ZrV3C4 (R-3m)

This crystal was built from ZrNb3C4 (R3m; itself made from HfTa2VC4 by substitution) by replacing Nb by V.

PBE: plane-wave DFT (VASP), gave the structure
PET-MAD-S 1.6: machine-learned potential, relaxed for itself

Computing times, on virtual CPUs of a shared server
Method | k-points | One run
PBE (VASP) | 13×13×13 | 3.4 min on 2 CPUs
r2SCAN (VASP) | 13×13×13 | 2.4 min on 8 CPUs
PET-MAD-S 1.6 | n/a | under 1 s on 1 CPU
One run is the wall time to compute the 8-atom cell from scratch, at fixed geometry with those k-points, plus any analysis of its bands, orbitals and charges, which differs between methods.

The density of states is a broadened average over interpolated bands, and can be 20% or more from the value at the Fermi level itself. The formation energy's elemental references include diamond-cubic C.

{"space_group": "R-3m (No. 166, hexagonal axes)", "abc_angstrom": [3.049, 3.049, 29.653], "angles": [90, 90, 120], "sites": [["C", "6c", 0, 0, 0.3821], ["C", "6c", 0, 0, 0.1273], ["Zr", "3a", 0, 0, 0], ["V", "6c", 0, 0, 0.2453], ["V", "3b", 0, 0, 0.5]]}

Formation energy (eV/atom): PBE gives −0.518, PET-MAD-S 1.6 gives −0.642
Volume per atom (Å³): PBE gives 9.95, PET-MAD-S 1.6 gives 9.96
Bulk modulus (GPa): PET-MAD-S 1.6 gives 238
Density of states at E_F (states/eV per atom): PBE gives 0.50

It has no band gap in PBE, and the states at the Fermi level are mainly V d.

At 0 K, PET-MAD-S 1.6 finds no imaginary vibration in a supercell of 32 atoms.